Relaxed structures: Zr3Ag

The amount of Pd in Zr3Ag was varied, by putting it in place of one Ag atom in cells of 32 and 16 atoms. In each cell the atoms and the lattice relaxed.

Zr3Ag (Pm-3n), relaxed in LDA (GPAW):
{"group": "Pm-3n", "cell": {"a": 5.413}, "sites": [["Ag", "2a", 0, 0, 0], ["Zr", "6c", 0, 0.5, 0.25]]}

Zr3Ag (Pm-3n), relaxed in vdW-DF2 (VASP):
{"group": "Pm-3n", "cell": {"a": 5.678}, "sites": [["Ag", "2a", 0, 0, 0], ["Zr", "6c", 0, 0.5, 0.25]]}

Zr3Ag (Pm-3n), relaxed in MS2 (VASP):
{"group": "Pm-3n", "cell": {"a": 5.519}, "sites": [["Ag", "2a", 0, 0, 0], ["Zr", "6c", 0, 0.5, 0.25]]}

Zr3Ag (Pm-3n), relaxed in HSE12s (our DFT code):
{"group": "Pm-3n", "cell": {"a": 5.562}, "sites": [["Ag", "2a", 0, 0, 0], ["Zr", "6c", 0, 0.5, 0.25]]}

Pd substituting for Ag in Zr3Ag (Pm-3n), 12.5% Pd, relaxed in r2SCAN (our DFT code):
{"group": "Im-3", "cell": {"a": 11.078}, "sites": [["Ag", "6b", 0, 0, 0.5], ["Ag", "8c", 0.25, 0.25, 0.25], ["Pd", "2a", 0, 0, 0], ["Zr", "24g", 0, 0.2472, 0.1249], ["Zr", "24g", 0, 0.2496, 0.3756]]}

Pd substituting for Ag in Zr3Ag (Pm-3n), 12.5% Pd, relaxed in PBEsol (our DFT code):
{"group": "Im-3", "cell": {"a": 10.941}, "sites": [["Ag", "6b", 0, 0, 0.5], ["Ag", "8c", 0.25, 0.25, 0.25], ["Pd", "2a", 0, 0, 0], ["Zr", "24g", 0, 0.2472, 0.1249], ["Zr", "24g", 0, 0.2496, 0.3755]]}

Pd substituting for Ag in Zr3Ag (Pm-3n), 12.5% Pd, relaxed in vdW-DF2 (VASP):
{"group": "Im-3", "cell": {"a": 11.337}, "sites": [["Ag", "6b", 0, 0, 0.5], ["Ag", "8c", 0.25, 0.25, 0.25], ["Pd", "2a", 0, 0, 0], ["Zr", "24g", 0, 0.247, 0.125], ["Zr", "24g", 0, 0.2496, 0.3754]]}

Pd substituting for Ag in Zr3Ag (Pm-3n), 12.5% Pd, relaxed in HSE06 (our DFT code):
{"group": "Im-3", "cell": {"a": 11.082}, "sites": [["Ag", "6b", 0, 0, 0.5], ["Ag", "8c", 0.25, 0.25, 0.25], ["Pd", "2a", 0, 0, 0], ["Zr", "24g", 0, 0.247, 0.1248], ["Zr", "24g", 0, 0.2496, 0.3756]]}

Pd substituting for Ag in Zr3Ag (Pm-3n), 12.5% Pd, relaxed in HSE12s (our DFT code):
{"group": "Im-3", "cell": {"a": 11.1}, "sites": [["Ag", "6b", 0, 0, 0.5], ["Ag", "8c", 0.25, 0.25, 0.25], ["Pd", "2a", 0, 0, 0], ["Zr", "24g", 0, 0.247, 0.1247], ["Zr", "24g", 0, 0.2496, 0.3756]]}

Pd substituting for Ag in Zr3Ag (Pm-3n), 25% Pd, relaxed in r2SCAN (our DFT code):
{"group": "Fm-3", "cell": {"a": 11.062}, "sites": [["Ag", "4b", 0, 0, 0.5], ["Ag", "8c", 0.25, 0.25, 0.25], ["Pd", "4a", 0, 0, 0], ["Zr", "48h", 0, 0.1242, 0.2477]]}

Pd substituting for Ag in Zr3Ag (Pm-3n), 25% Pd, relaxed in PBEsol (our DFT code):
{"group": "Fm-3", "cell": {"a": 10.924}, "sites": [["Ag", "4b", 0, 0, 0.5], ["Ag", "8c", 0.25, 0.25, 0.25], ["Pd", "4a", 0, 0, 0], ["Zr", "48h", 0, 0.1244, 0.2476]]}

Pd substituting for Ag in Zr3Ag (Pm-3n), 25% Pd, relaxed in LDA (GPAW):
{"group": "Fm-3", "cell": {"a": 10.798}, "sites": [["Ag", "4b", 0, 0, 0.5], ["Ag", "8c", 0.25, 0.25, 0.25], ["Pd", "4a", 0, 0, 0], ["Zr", "48h", 0, 0.1244, 0.2477]]}

Pd substituting for Ag in Zr3Ag (Pm-3n), 25% Pd, relaxed in vdW-DF2 (VASP):
{"group": "Fm-3", "cell": {"a": 11.321}, "sites": [["Ag", "4b", 0, 0, 0.5], ["Ag", "8c", 0.25, 0.25, 0.25], ["Pd", "4a", 0, 0, 0], ["Zr", "48h", 0, 0.1245, 0.2474]]}

Pd substituting for Ag in Zr3Ag (Pm-3n), 25% Pd, relaxed in MS2 (VASP):
{"group": "Fm-3", "cell": {"a": 11.007}, "sites": [["Ag", "4b", 0, 0, 0.5], ["Ag", "8c", 0.25, 0.25, 0.25], ["Pd", "4a", 0, 0, 0], ["Zr", "48h", 0, 0.1243, 0.2476]]}

Pd substituting for Ag in Zr3Ag (Pm-3n), 25% Pd, relaxed in HSE06 (our DFT code):
{"group": "Fm-3", "cell": {"a": 11.065}, "sites": [["Ag", "4b", 0, 0, 0.5], ["Ag", "8c", 0.25, 0.25, 0.25], ["Pd", "4a", 0, 0, 0], ["Zr", "48h", 0, 0.1239, 0.2476]]}

Pd substituting for Ag in Zr3Ag (Pm-3n), 25% Pd, relaxed in HSE12s (our DFT code):
{"group": "Fm-3", "cell": {"a": 11.082}, "sites": [["Ag", "4b", 0, 0, 0.5], ["Ag", "8c", 0.25, 0.25, 0.25], ["Pd", "4a", 0, 0, 0], ["Zr", "48h", 0, 0.124, 0.2476]]}
